Relaxed structures: RuAgO4

Films of RuAgO4 with (010) faces were cut to different thicknesses. Each has the bulk's composition, and bare surfaces. Indices refer to the conventional cell of the ordered crystal (P-1). The in-plane lattice was held at the bulk's, and all atoms relaxed.

RuAgO4 (P-1), relaxed in PBEsol:
{"group": "P-1", "cell": {"a": 4.957, "b": 5.197, "c": 6.336, "alpha": 68.19, "beta": 75.59, "gamma": 88.09}, "sites": [["Ag", "2i", 0.1478, 0.3535, 0.3051], ["O", "2i", 0.0087, 0.1619, 0.0952], ["O", "2i", 0.2095, 0.395, 0.6249], ["O", "2i", 0.4183, 0.7657, 0.0826], ["O", "2i", 0.444, 0.0015, 0.4086], ["Ru", "2i", 0.2927, 0.0902, 0.84]]}

The (010) surface of RuAgO4 (P-1), 4.8 Å film, relaxed in r2SCAN:
12
Lattice="4.9363 -0.0448 0 -1.6253 6.167 0 0 0 16.8028" pbc="T T F"
O 0.195 3.509 6.561
Ag -0.827 5.337 6.93
O 2.612 2.019 7.313
O -0.015 1.027 7.61
Ru 1.025 2.743 7.898
O 1.922 4.494 8.301
O 1.011 5.538 8.502
Ru 3.533 1.122 8.905
O -0.364 2.882 9.193
O 1.946 1.846 9.49
Ag -1.177 4.74 9.873
O 4.363 0.356 10.242

The (010) surface of RuAgO4 (P-1), 4.8 Å film, relaxed in PBEsol:
12
Lattice="4.957 0.0004 0 -1.5759 6.1371 0 0 0 16.8028" pbc="T T F"
O 0.195 3.532 6.59
Ag -0.759 5.341 6.968
O 2.643 2.046 7.318
O 0.011 1.039 7.601
Ru 1.049 2.748 7.918
O 1.958 4.487 8.299
O 1.078 5.548 8.504
Ru 3.564 1.15 8.885
O -0.356 2.858 9.202
O 1.97 1.851 9.484
Ag -1.161 4.692 9.835
O 4.417 0.366 10.212

The (010) surface of RuAgO4 (P-1), 9.6 Å film, relaxed in r2SCAN:
24
Lattice="4.9363 -0.0448 0 -1.6253 6.167 0 0 0 21.6174" pbc="T T F"
O 0.19 3.443 6.5
Ag -0.839 5.231 6.952
O 2.595 1.938 7.252
O -0.004 0.945 7.548
Ru 1.022 2.676 7.831
O 1.957 4.413 8.25
O 1.05 5.473 8.383
Ru 3.538 1.045 8.801
O -0.375 2.793 9.122
O 1.936 1.805 9.456
Ag 3.462 4.392 10.133
O 4.239 0.346 10.251
O 0.13 5.474 11.366
Ag 0.907 1.428 11.484
O 2.433 4.014 12.161
O -0.193 3.072 12.496
Ru 0.831 4.775 12.816
O 3.319 0.347 13.234
O 2.412 1.407 13.367
Ru 3.346 3.144 13.786
O -0.564 4.919 14.069
O 1.774 3.882 14.365
Ag 0.271 0.634 14.666
O 4.178 2.376 15.117

The (010) surface of RuAgO4 (P-1), 9.6 Å film, relaxed in PBEsol:
24
Lattice="4.957 0.0004 0 -1.5759 6.1371 0 0 0 21.6174" pbc="T T F"
O 0.193 3.499 6.578
Ag -0.761 5.277 7.034
O 2.616 1.996 7.31
O 0.027 0.988 7.602
Ru 1.04 2.717 7.908
O 1.991 4.439 8.309
O 1.117 5.523 8.428
Ru 3.561 1.115 8.83
O -0.377 2.804 9.177
O 1.952 1.849 9.511
Ag 3.521 4.467 10.125
O 4.261 0.401 10.292
O 0.179 5.445 11.325
Ag 0.919 1.379 11.492
O 2.489 3.996 12.106
O -0.139 3.042 12.441
Ru 0.88 4.731 12.788
O 3.323 0.323 13.19
O 2.449 1.407 13.309
Ru 3.4 3.129 13.71
O -0.544 4.857 14.015
O 1.824 3.849 14.308
Ag 0.244 0.569 14.583
O 4.247 2.346 15.039

The (010) surface of RuAgO4 (P-1), 14.4 Å film, relaxed in r2SCAN:
36
Lattice="4.9363 -0.0448 0 -1.6253 6.167 0 0 0 26.4321" pbc="T T F"
O 0.174 3.387 6.454
Ag -0.851 5.18 6.9
O 2.577 1.881 7.203
O -0.019 0.891 7.504
Ru 1.006 2.621 7.785
O 1.942 4.357 8.201
O 1.035 5.417 8.337
Ru 3.52 0.991 8.757
O -0.39 2.738 9.076
O 1.922 1.749 9.41
Ag 3.466 4.356 10.058
O 4.231 0.288 10.204
O 0.116 5.425 11.31
Ag 0.894 1.339 11.458
O 2.405 3.936 12.094
O -0.187 3.001 12.425
Ru 0.828 4.715 12.755
O 3.346 0.265 13.197
O 2.458 1.343 13.235
Ru 3.351 3.06 13.677
O -0.57 4.819 14.008
O 1.774 3.838 14.338
Ag -0.026 0.314 14.974
O 4.064 2.35 15.122
O 1.574 1.32 16.228
Ag 0.714 3.419 16.374
O 2.257 6.026 17.022
O -0.367 5.082 17.356
Ru 2.284 0.617 17.675
O 3.144 2.358 18.095
O 2.237 3.418 18.231
Ru 3.173 5.154 18.647
O 0.887 0.762 18.928
O 1.602 5.894 19.229
Ag 0.093 2.639 19.532
O -0.931 4.432 19.978

The (010) surface of RuAgO4 (P-1), 14.4 Å film, relaxed in PBEsol:
36
Lattice="4.957 0.0004 0 -1.5759 6.1371 0 0 0 26.4321" pbc="T T F"
O 0.192 3.504 6.576
Ag -0.758 5.285 7.027
O 2.611 1.995 7.306
O 0.027 0.992 7.605
Ru 1.037 2.72 7.906
O 1.99 4.442 8.306
O 1.116 5.526 8.425
Ru 3.557 1.119 8.83
O -0.381 2.809 9.175
O 1.953 1.855 9.51
Ag 3.52 4.479 10.104
O 4.261 0.402 10.293
O 0.173 5.429 11.317
Ag 0.931 1.344 11.493
O 2.453 3.951 12.091
O -0.126 2.999 12.433
Ru 0.869 4.705 12.782
O 3.344 0.272 13.223
O 2.5 1.385 13.209
Ru 3.399 3.089 13.65
O -0.563 4.794 13.999
O 1.816 3.843 14.341
Ag -0.044 0.312 14.94
O 4.096 2.365 15.115
O 1.583 1.255 16.139
Ag 0.748 3.315 16.328
O 2.315 5.939 16.922
O -0.308 4.985 17.257
Ru 2.287 0.538 17.602
O 3.152 2.268 18.007
O 2.278 3.352 18.126
Ru 3.231 5.074 18.526
O 0.86 0.664 18.827
O 1.657 5.799 19.126
Ag 0.07 2.508 19.405
O -0.881 4.29 19.857
